Relaxed structures: MgCdZn2O4

In MgCdZn2O4, every O atom was replaced by S, Se or Te. Each began in the structure of MgCdZn2O4, and the atoms and the lattice relaxed within its symmetry.

MgCdZn2S4 (Pm), relaxed in PBEsol (VASP):
{"group": "Pm", "cell": {"a": 6.368, "b": 3.908, "c": 6.866, "beta": 90.17}, "sites": [["Cd", "1b", 0.998, 0.5, 0.1596], ["Mg", "1a", 0.502, 0, 0.3391], ["S", "1a", 0.1209, 0, 0.356], ["S", "1a", 0.6293, 0, 0.6784], ["S", "1b", 0.1304, 0.5, 0.8155], ["S", "1b", 0.6033, 0.5, 0.1521], ["Zn", "1a", 0.9964, 0, 0.6721], ["Zn", "1b", 0.4985, 0.5, 0.8272]]}

MgCdZn2Se4 (Pm), relaxed in PBEsol (VASP):
{"group": "Pm", "cell": {"a": 6.7, "b": 4.101, "c": 7.199, "beta": 90.12}, "sites": [["Cd", "1b", 0.9973, 0.5, 0.1604], ["Mg", "1a", 0.5017, 0, 0.3384], ["Se", "1a", 0.1203, 0, 0.3546], ["Se", "1a", 0.6292, 0, 0.678], ["Se", "1b", 0.1301, 0.5, 0.8172], ["Se", "1b", 0.6057, 0.5, 0.1518], ["Zn", "1a", 0.9962, 0, 0.6724], ["Zn", "1b", 0.4982, 0.5, 0.8271]]}

MgCdZn2Te4 (Pm), relaxed in PBEsol (VASP):
{"group": "Pm", "cell": {"a": 7.231, "b": 4.407, "c": 7.733, "beta": 90.06}, "sites": [["Cd", "1b", 0.9972, 0.5, 0.161], ["Mg", "1a", 0.5006, 0, 0.3382], ["Te", "1a", 0.1173, 0, 0.3524], ["Te", "1a", 0.63, 0, 0.679], ["Te", "1b", 0.13, 0.5, 0.8197], ["Te", "1b", 0.6104, 0.5, 0.1499], ["Zn", "1a", 0.9963, 0, 0.6731], ["Zn", "1b", 0.497, 0.5, 0.8267]]}
